Crystal record: Ti3Co5 (P4/mmm)

The starting structure is a calculated one from the Alexandria database (agm002190733).

How was it computed?
The geometry is from r2SCAN (our DFT code, 500 eV cutoff) under symmetry constraints. Values from PBEsol (our DFT code) and the machine-learned potential PET-OMat-S follow a separate relaxation.

Computing times, on virtual CPUs of a shared AMD EPYC server
Method | k-points | One run
r2SCAN (our DFT code) | 14×14×4 | 72 s on 2 CPUs
PBEsol (our DFT code) | 14×14×4 | 2.5 min on 1 CPU
mBEEF (VASP) | 14×14×4 | not given
r2SCAN (our DFT code, second run) | 14×14×4 | 95 s on 1 CPU
PET-OMat-S | n/a | under 1 s on 1 CPU
One run is the wall time to compute the 8-atom cell from scratch, at fixed geometry with those k-points, plus any analysis of its bands, orbitals and charges, which differs between methods.

r2SCAN tends to overstate a metal's moments. Bulk Ti3Co5 was computed with parallel spins. At its relaxed geometry under PBEsol, one antiparallel start ends within 15 meV per magnetic atom, so the true order is left open. That test may not hold for r2SCAN, which finds much larger moments.

Where are the atoms?
The crystal is tetragonal, P4/mmm (No. 123), with a = 2.985 Å, c = 11.480 Å. Its sites are Ti 1a (0, 0, 0), 2h (1/2, 1/2, 0.3699); Co 1b (0, 0, 1/2), 2g (0, 0, 0.2446), 2h (1/2, 1/2, 0.1264).

What does the calculation predict?
Property | Method and value
Formation energy (eV/atom) | r2SCAN gives −0.315, PBEsol gives −0.266, PET-OMat-S gives −0.267
Spin moment per atom (μB) | r2SCAN gives 0.73, PBEsol gives 0.52
Volume per atom (Å³) | r2SCAN gives 12.79, PBEsol gives 12.12, PET-OMat-S gives 12.65
Bulk modulus (GPa) | r2SCAN gives 165, PBEsol gives 188, PET-OMat-S gives 157

It has no band gap in r2SCAN. In VASP, PBEsol gives a spin moment per atom of 0.45 μB (while in our DFT code it gives 0.52 μB). The hybrid HSE06 in our DFT code has no result, as its electronic state failed the program's own checks.

What is known of its stability?
At 0 K, PBEsol finds no imaginary vibration at the zone centre.